BaScNi2Si2 (P4mm)

This crystal was derived from BaCaNi2Si2 (P4mm) by replacing Ca by Sc.

How was it computed?
The geometry is from PBEsol (420 eV cutoff) under symmetry constraints. Values from the hybrid HSE06 follow a separate relaxation.

Computing times, on virtual CPUs of a shared AMD EPYC server
Method | k-points | One run
PBEsol | 9×9×4 | 37 s on 1 CPU
r2SCAN | 9×9×4 | 33 s on 1 CPU
HSE06 | 7×7×3 | 61 s on 2 CPUs
PBEsol+DMFT (w2dynamics) | 10×10×6 | not given
One run is the wall time to compute the 6-atom cell from scratch, at fixed geometry with those k-points, plus any analysis of its bands, orbitals and charges, which differs between methods. DMFT's k-points and times are for primitive cells, which can have fewer atoms, and one run covers its bands and all the iterations of its loop.

The properties listed below are for a state with no moment on Ni. The plasma energy is the unscreened one, from the bands' slopes on the Fermi surface, which was sampled on a fine grid of its own, and not on the k-mesh. It is not the plasmon's energy, which is shifted by transitions between bands. Among metals that have been measured, Drude fits to optical data mostly come within 10% of such values for simple and noble metals. They are up to about 40% lower for transition metals and their compounds, and lower still for strongly correlated ones. The mean over directions is a root mean square, and can be far from the value in any one direction: here the values in the basal plane and along c differ by a factor of up to 2.3. The resistivity is only the part that phonons cause in a perfect, ordered crystal, by the Boltzmann equation with harmonic phonons and no thermal expansion. In tests, half of 74 compounds measured 1.1 to 2 times r2SCAN's value, or 1.2 to 2.1 times PBEsol's, in part from their defects. A quarter measured more, carbides often several times as much, and a few about a third less than was computed. The mean over directions is the inverse of the mean conductivity, and is near a polycrystal's value. HSE06 tends to make a metal's bands too wide and its moments too large, so a GGA is often nearer to measurement.

Where are the atoms?
The crystal is tetragonal (P4mm). Its primitive cell in extended XYZ format, in Å:
6
Lattice="3.9499 0 0 0 3.9499 0 0 0 7.4902" pbc="T T T"
Si 0 0 3.729
Si 1.975 1.975 6.122
Sc 1.975 1.975 3.119
Ni 1.975 0 4.944
Ni 0 1.975 4.944
Ba 0 0 0.209

What does the calculation predict?
Formation energy (eV/atom): PBEsol gives −0.594, HSE06 gives −0.540
Volume per atom (Å³): PBEsol gives 19.48, HSE06 gives 20.11
Resistivity from phonons at 300 K (mean over directions), in μΩ cm: PBEsol gives 55.3
Drude plasma energy (mean over directions), in eV: PBEsol gives 3.22

It has no band gap in PBEsol. It has none in HSE06 either. The machine-learned potential MACE-MPA-0 has no result, as it relaxes the crystal to another structure. Dynamical mean-field theory (PBEsol+DMFT in w2dynamics; U = 8.5 eV and J = 0.93 eV on Ni d) describes the paramagnet at 600 K. Such results depend on U and J. The paramagnet is a Fermi liquid. It has a mass enhancement of 1.1 and no large unscreened d moment.

What is known of its stability?
At 0 K, PBEsol finds no imaginary vibration in a supercell of 108 atoms.